Trigonal Hg2Zn5S4Se3 from first principles

The starting structure is that of ZnS (R3m), with 3/7 of the S replaced by Se and 2/7 of the Zn replaced by Hg in one ordered arrangement.

Method
r2SCAN: meta-GGA DFT, gave the structure
HSE06: hybrid DFT, at the r2SCAN geometry
PBEsol: plane-wave DFT, relaxed for itself

Computing times, on virtual CPUs of a shared AMD EPYC server
Method | k-points | One run
r2SCAN | 8×8×8 | 3 min on 2 CPUs
PBEsol | 8×8×8 | 3.6 min on 1 CPU
HSE06 | 4×4×4 | 1.7 min on 4 CPUs
B3LYP | 4×4×4 | 1.9 min on 4 CPUs
One run is the wall time to compute the 14-atom cell from scratch, at fixed geometry with those k-points, plus any analysis of its bands, orbitals and charges, which differs between methods.

Spin-orbit coupling is left out of the properties listed below, though the crystal holds Hg. The formation energy's elemental references include the S8 molecule.

Structure
The crystal is trigonal (R3m). Its primitive cell in extended XYZ format, in Å:
14
Lattice="-3.9731 0 0 1.9865 -3.4408 0 1.9865 1.1469 23.1826" pbc="T T T"
S 0 0 2.616
S -1.987 -1.147 8.951
S 0 -2.294 19.152
S 0 0 22.769
Zn 0 0 0.282
Zn 0 -2.294 3.317
Zn -1.987 -1.147 6.621
Zn 0 -2.294 9.659
Zn 1.987 -1.147 12.956
Se 0 -2.294 5.764
Se 0 -2.294 12.112
Se 1.987 -1.147 15.393
Hg 0 -2.294 16.656
Hg 0 0 20.233

Stability
At 0 K, r2SCAN finds a vibration that is very soft or unstable.

Properties
Band gap (eV): r2SCAN gives 0.27, HSE06 gives 0.75, PBEsol gives 0.00
Formation energy (eV/atom): r2SCAN gives −0.690, PBEsol gives −0.558
Volume per atom (Å³): r2SCAN gives 22.64, PBEsol gives 22.19
Bulk modulus (GPa): PBEsol gives 65
Shear modulus (GPa): PBEsol gives 25
Debye temperature from elasticity (K): PBEsol gives 244

The r2SCAN gap is so narrow that the bands may be crossed or inverted. The hybrid B3LYP in a DFT program disagrees on the band gap, giving 1.02 eV.